Relaxed structures: TaW3Se6Te2

In TaW3Se6Te2, one W atom in 9 (next to 3 Se and 3 Te) was replaced by Fe or Nb. All runs used one cell of 36 atoms, in which the atoms and the lattice relaxed.

Fe substituting for W (next to 3 Se and 3 Te) in TaW3Se6Te2 (P-6m2), 1 in 9, spin-polarized, relaxed in r2SCAN+rVV10:
{"group": "P31m", "cell": {"a": 5.887, "c": 26.67}, "sites": [["Fe", "1a", 0, 0, 0.2416], ["Se", "1a", 0, 0, 0.0638], ["Se", "1a", 0, 0, 0.4388], ["Se", "1a", 0, 0, 0.5611], ["Se", "1a", 0, 0, 0.9378], ["Se", "2b", "1/3", "2/3", 0.064], ["Se", "2b", "1/3", "2/3", 0.4387], ["Se", "2b", "1/3", "2/3", 0.5611], ["Se", "2b", "1/3", "2/3", 0.9378], ["Se", "3c", 0, 0.3296, 0.1815], ["Se", "3c", 0, 0.3333, 0.8187], ["Ta", "3c", 0, 0.3334, 0.0008], ["Te", "3c", 0, 0.3308, 0.3106], ["Te", "3c", 0, 0.3333, 0.6881], ["W", "1a", 0, 0, 0.7581], ["W", "2b", "1/3", "2/3", 0.24], ["W", "2b", "1/3", "2/3", 0.7581], ["W", "3c", 0, 0.3335, 0.4999]]}

Fe substituting for W (next to 3 Se and 3 Te) in TaW3Se6Te2 (P-6m2), 1 in 9, spin-polarized, relaxed in rVV10:
{"group": "P31m", "cell": {"a": 5.971, "c": 26.702}, "sites": [["Fe", "1a", 0, 0, 0.2424], ["Se", "1a", 0, 0, 0.0651], ["Se", "1a", 0, 0, 0.437], ["Se", "1a", 0, 0, 0.5615], ["Se", "1a", 0, 0, 0.9374], ["Se", "2b", "1/3", "2/3", 0.0655], ["Se", "2b", "1/3", "2/3", 0.4368], ["Se", "2b", "1/3", "2/3", 0.5615], ["Se", "2b", "1/3", "2/3", 0.9375], ["Se", "3c", 0, 0.3202, 0.1817], ["Se", "3c", 0, 0.3333, 0.8198], ["Ta", "3c", 0, 0.3334, 0.0014], ["Te", "3c", 0, 0.3236, 0.3107], ["Te", "3c", 0, 0.3334, 0.6869], ["W", "1a", 0, 0, 0.758], ["W", "2b", "1/3", "2/3", 0.2403], ["W", "2b", "1/3", "2/3", 0.7581], ["W", "3c", 0, 0.3334, 0.4992]]}

Nb substituting for W (next to 3 Se and 3 Te) in TaW3Se6Te2 (P-6m2), 1 in 9, relaxed in r2SCAN+rVV10:
{"group": "P31m", "cell": {"a": 5.904, "c": 26.642}, "sites": [["Nb", "1a", 0, 0, 0.2407], ["Se", "1a", 0, 0, 0.0631], ["Se", "1a", 0, 0, 0.439], ["Se", "1a", 0, 0, 0.5613], ["Se", "1a", 0, 0, 0.9373], ["Se", "2b", "1/3", "2/3", 0.0631], ["Se", "2b", "1/3", "2/3", 0.4391], ["Se", "2b", "1/3", "2/3", 0.5613], ["Se", "2b", "1/3", "2/3", 0.9373], ["Se", "3c", 0, 0.3333, 0.8187], ["Se", "3c", 0, 0.3411, 0.1804], ["Ta", "3c", 0, 0.3332, 0.0002], ["Te", "3c", 0, 0.3333, 0.6883], ["Te", "3c", 0, 0.3375, 0.312], ["W", "1a", 0, 0, 0.7583], ["W", "2b", "1/3", "2/3", 0.2413], ["W", "2b", "1/3", "2/3", 0.7583], ["W", "3c", 0, 0.3333, 0.5002]]}

Nb substituting for W (next to 3 Se and 3 Te) in TaW3Se6Te2 (P-6m2), 1 in 9, relaxed in rVV10:
{"group": "P31m", "cell": {"a": 5.993, "c": 26.75}, "sites": [["Nb", "1a", 0, 0, 0.241], ["Se", "1a", 0, 0, 0.0637], ["Se", "1a", 0, 0, 0.4382], ["Se", "1a", 0, 0, 0.5624], ["Se", "1a", 0, 0, 0.9362], ["Se", "2b", "1/3", "2/3", 0.0637], ["Se", "2b", "1/3", "2/3", 0.4383], ["Se", "2b", "1/3", "2/3", 0.5623], ["Se", "2b", "1/3", "2/3", 0.9362], ["Se", "3c", 0, 0.3334, 0.8196], ["Se", "3c", 0, 0.3405, 0.1797], ["Ta", "3c", 0, 0.3333, 0.9999], ["Te", "3c", 0, 0.3332, 0.6873], ["Te", "3c", 0, 0.3371, 0.3132], ["W", "1a", 0, 0, 0.7582], ["W", "2b", "1/3", "2/3", 0.2415], ["W", "2b", "1/3", "2/3", 0.7582], ["W", "3c", 0, 0.3332, 0.5003]]}
